Relaxed structures: C8H24Cl2CuN4O8

In C8H24Cl2CuN4O8, every Cu atom was replaced by Ag or Au. Each began in the structure of C8H24Cl2CuN4O8, and the atoms and the lattice relaxed within its symmetry.

C8H24Cl2CuN4O8 (P-1), spin-polarized, relaxed in r2SCAN+D3(BJ):
{"group": "P-1", "cell": {"a": 7.605, "b": 7.868, "c": 8.049, "alpha": 117.64, "beta": 95.93, "gamma": 104.55}, "sites": [["C", "2i", 0.0075, 0.7603, 0.6105], ["C", "2i", 0.1482, 0.9681, 0.6807], ["C", "2i", 0.253, 0.4234, 0.3225], ["C", "2i", 0.2748, 0.1466, 0.3644], ["Cl", "2i", 0.2895, 0.6677, 0.9822], ["Cu", "1a", 0, 0, 0], ["H", "2i", 0.0514, 0.3221, 0.5469], ["H", "2i", 0.0772, 0.6724, 0.6469], ["H", "2i", 0.0873, 0.0587, 0.6398], ["H", "2i", 0.1635, 0.4757, 0.2569], ["H", "2i", 0.2016, 0.9947, 0.3358], ["H", "2i", 0.2554, 0.2316, 0.9424], ["H", "2i", 0.2682, 0.9536, 0.6185], ["H", "2i", 0.307, 0.5323, 0.4787], ["H", "2i", 0.3189, 0.0461, 0.9381], ["H", "2i", 0.3355, 0.2507, 0.5205], ["H", "2i", 0.3723, 0.4135, 0.259], ["H", "2i", 0.3868, 0.1383, 0.2902], ["N", "2i", 0.1454, 0.2214, 0.2893], ["N", "2i", 0.2082, 0.0796, 0.8945], ["O", "2i", 0.1145, 0.7096, 0.9974], ["O", "2i", 0.2496, 0.4497, 0.8686], ["O", "2i", 0.3858, 0.7629, 0.883], ["O", "2i", 0.407, 0.7499, 0.1729]]}

C8H24Cl2CuN4O8 (P-1), spin-polarized, relaxed in rVV10:
{"group": "P-1", "cell": {"a": 7.618, "b": 7.944, "c": 8.08, "alpha": 117.96, "beta": 95.65, "gamma": 104.69}, "sites": [["C", "2i", 0.0065, 0.7574, 0.6048], ["C", "2i", 0.148, 0.9656, 0.6764], ["C", "2i", 0.2559, 0.4275, 0.3269], ["C", "2i", 0.2795, 0.1509, 0.3693], ["Cl", "2i", 0.2888, 0.6649, 0.9828], ["Cu", "1a", 0, 0, 0], ["H", "2i", 0.0514, 0.3247, 0.5535], ["H", "2i", 0.0764, 0.6699, 0.6411], ["H", "2i", 0.0866, 0.0562, 0.6366], ["H", "2i", 0.1646, 0.4778, 0.2608], ["H", "2i", 0.2064, 0.9977, 0.3379], ["H", "2i", 0.2567, 0.2305, 0.94], ["H", "2i", 0.2685, 0.9515, 0.6132], ["H", "2i", 0.3111, 0.5385, 0.4837], ["H", "2i", 0.3211, 0.0449, 0.9353], ["H", "2i", 0.3396, 0.2536, 0.5267], ["H", "2i", 0.375, 0.417, 0.2616], ["H", "2i", 0.3928, 0.1448, 0.2953], ["N", "2i", 0.1489, 0.2258, 0.2956], ["N", "2i", 0.2095, 0.0781, 0.8917], ["O", "2i", 0.1094, 0.7034, 0.9976], ["O", "2i", 0.2519, 0.4448, 0.8655], ["O", "2i", 0.3863, 0.7635, 0.8832], ["O", "2i", 0.4076, 0.7491, 0.1771]]}

C8H24Cl2CuN4O8 (P-1), spin-polarized, relaxed in r2SCAN+rVV10:
{"group": "P-1", "cell": {"a": 7.579, "b": 7.83, "c": 8.043, "alpha": 117.48, "beta": 96.0, "gamma": 104.47}, "sites": [["C", "2i", 0.0079, 0.7601, 0.611], ["C", "2i", 0.1492, 0.9686, 0.6813], ["C", "2i", 0.2537, 0.4242, 0.3222], ["C", "2i", 0.2753, 0.1459, 0.3643], ["Cl", "2i", 0.2896, 0.6677, 0.9815], ["Cu", "1a", 0, 0, 0], ["H", "2i", 0.051, 0.3222, 0.5465], ["H", "2i", 0.0778, 0.6715, 0.6476], ["H", "2i", 0.0882, 0.06, 0.64], ["H", "2i", 0.1639, 0.4772, 0.2564], ["H", "2i", 0.2015, 0.9933, 0.336], ["H", "2i", 0.2562, 0.2327, 0.9427], ["H", "2i", 0.27, 0.954, 0.6193], ["H", "2i", 0.3078, 0.5334, 0.4785], ["H", "2i", 0.32, 0.0461, 0.9388], ["H", "2i", 0.3363, 0.2503, 0.5206], ["H", "2i", 0.3736, 0.4143, 0.2588], ["H", "2i", 0.3877, 0.1371, 0.29], ["N", "2i", 0.1456, 0.2215, 0.2891], ["N", "2i", 0.2089, 0.08, 0.8949], ["O", "2i", 0.1144, 0.7105, 0.9978], ["O", "2i", 0.2491, 0.449, 0.8676], ["O", "2i", 0.3858, 0.7635, 0.8821], ["O", "2i", 0.4081, 0.749, 0.1716]]}

C8H24Cl2AgN4O8 (P-1), relaxed in rVV10:
{"group": "P-1", "cell": {"a": 7.634, "b": 8.025, "c": 8.322, "alpha": 118.34, "beta": 93.87, "gamma": 105.56}, "sites": [["Ag", "1a", 0, 0, 0], ["C", "2i", 0.0036, 0.7527, 0.5947], ["C", "2i", 0.1492, 0.9578, 0.662], ["C", "2i", 0.2648, 0.4319, 0.3395], ["C", "2i", 0.2788, 0.1484, 0.3699], ["Cl", "2i", 0.2809, 0.6497, 0.9679], ["H", "2i", 0.0501, 0.3278, 0.5588], ["H", "2i", 0.0695, 0.664, 0.6284], ["H", "2i", 0.0893, 0.0542, 0.635], ["H", "2i", 0.1757, 0.4843, 0.2792], ["H", "2i", 0.2016, 0.9938, 0.3321], ["H", "2i", 0.261, 0.9371, 0.5851], ["H", "2i", 0.2872, 0.2167, 0.916], ["H", "2i", 0.3216, 0.542, 0.491], ["H", "2i", 0.327, 0.0154, 0.8983], ["H", "2i", 0.3377, 0.2423, 0.5228], ["H", "2i", 0.3816, 0.4179, 0.2702], ["H", "2i", 0.3925, 0.1446, 0.2961], ["N", "2i", 0.1553, 0.2331, 0.3104], ["N", "2i", 0.2267, 0.0657, 0.8672], ["O", "2i", 0.0982, 0.6792, 0.9726], ["O", "2i", 0.2532, 0.4332, 0.8514], ["O", "2i", 0.3853, 0.7311, 0.1594], ["O", "2i", 0.389, 0.7571, 0.8813]]}

C8H24Cl2AgN4O8 (P-1), relaxed in r2SCAN+rVV10:
{"group": "P-1", "cell": {"a": 7.64, "b": 7.926, "c": 8.285, "alpha": 117.96, "beta": 94.21, "gamma": 105.89}, "sites": [["Ag", "1a", 0, 0, 0], ["C", "2i", 0.0056, 0.7552, 0.6005], ["C", "2i", 0.1516, 0.9617, 0.6681], ["C", "2i", 0.2631, 0.4303, 0.3367], ["C", "2i", 0.2713, 0.1427, 0.3641], ["Cl", "2i", 0.2824, 0.6521, 0.9665], ["H", "2i", 0.0491, 0.3259, 0.5526], ["H", "2i", 0.0705, 0.6657, 0.6348], ["H", "2i", 0.0932, 0.0586, 0.6396], ["H", "2i", 0.1761, 0.486, 0.2782], ["H", "2i", 0.1918, 0.9877, 0.327], ["H", "2i", 0.2636, 0.9416, 0.5934], ["H", "2i", 0.2891, 0.22, 0.9218], ["H", "2i", 0.3208, 0.5386, 0.4883], ["H", "2i", 0.3252, 0.0169, 0.9039], ["H", "2i", 0.3319, 0.2371, 0.5164], ["H", "2i", 0.379, 0.4165, 0.268], ["H", "2i", 0.3834, 0.1369, 0.2898], ["N", "2i", 0.1511, 0.2299, 0.3052], ["N", "2i", 0.2269, 0.0685, 0.8725], ["O", "2i", 0.1038, 0.6824, 0.9709], ["O", "2i", 0.2524, 0.4366, 0.854], ["O", "2i", 0.3871, 0.7341, 0.1552], ["O", "2i", 0.3882, 0.7568, 0.8793]]}

C8H24Cl2AuN4O8 (P-1), relaxed in rVV10:
{"group": "P-1", "cell": {"a": 7.69, "b": 8.005, "c": 8.418, "alpha": 117.46, "beta": 92.12, "gamma": 108.47}, "sites": [["Au", "1a", 0, 0, 0], ["C", "2i", 0.0068, 0.7534, 0.5946], ["C", "2i", 0.1598, 0.9627, 0.6689], ["C", "2i", 0.2694, 0.1468, 0.3711], ["C", "2i", 0.275, 0.4407, 0.3473], ["Cl", "2i", 0.2822, 0.6391, 0.9457], ["H", "2i", 0.04, 0.3196, 0.5555], ["H", "2i", 0.0638, 0.6592, 0.6246], ["H", "2i", 0.1093, 0.0637, 0.6438], ["H", "2i", 0.1838, 0.9897, 0.332], ["H", "2i", 0.1925, 0.4966, 0.2895], ["H", "2i", 0.278, 0.949, 0.6009], ["H", "2i", 0.2925, 0.2167, 0.9219], ["H", "2i", 0.3236, 0.0116, 0.9013], ["H", "2i", 0.3275, 0.2369, 0.5203], ["H", "2i", 0.3308, 0.5484, 0.4958], ["H", "2i", 0.384, 0.1436, 0.2979], ["H", "2i", 0.3931, 0.4285, 0.2797], ["N", "2i", 0.1561, 0.2383, 0.3168], ["N", "2i", 0.227, 0.063, 0.8712], ["O", "2i", 0.0874, 0.6245, 0.9138], ["O", "2i", 0.2896, 0.4339, 0.8478], ["O", "2i", 0.361, 0.7367, 0.1428], ["O", "2i", 0.3973, 0.7629, 0.87]]}

C8H24Cl2AuN4O8 (P-1), relaxed in r2SCAN+rVV10:
{"group": "P-1", "cell": {"a": 7.706, "b": 7.954, "c": 8.299, "alpha": 117.4, "beta": 93.08, "gamma": 108.21}, "sites": [["Au", "1a", 0, 0, 0], ["C", "2i", 0.0065, 0.7545, 0.5975], ["C", "2i", 0.158, 0.9644, 0.6721], ["C", "2i", 0.2666, 0.1459, 0.3692], ["C", "2i", 0.2702, 0.4378, 0.3441], ["Cl", "2i", 0.287, 0.6467, 0.9549], ["H", "2i", 0.0431, 0.3208, 0.5547], ["H", "2i", 0.0649, 0.6619, 0.6294], ["H", "2i", 0.1066, 0.0641, 0.6452], ["H", "2i", 0.1818, 0.9889, 0.33], ["H", "2i", 0.1867, 0.4933, 0.2858], ["H", "2i", 0.275, 0.9508, 0.6047], ["H", "2i", 0.291, 0.2185, 0.9282], ["H", "2i", 0.3213, 0.014, 0.9075], ["H", "2i", 0.3265, 0.2376, 0.5204], ["H", "2i", 0.328, 0.5457, 0.4944], ["H", "2i", 0.3792, 0.1422, 0.2956], ["H", "2i", 0.3863, 0.4255, 0.2759], ["N", "2i", 0.1527, 0.2357, 0.3128], ["N", "2i", 0.2253, 0.065, 0.8764], ["O", "2i", 0.0989, 0.6448, 0.9362], ["O", "2i", 0.2811, 0.4389, 0.8563], ["O", "2i", 0.379, 0.7455, 0.1493], ["O", "2i", 0.394, 0.7594, 0.8705]]}
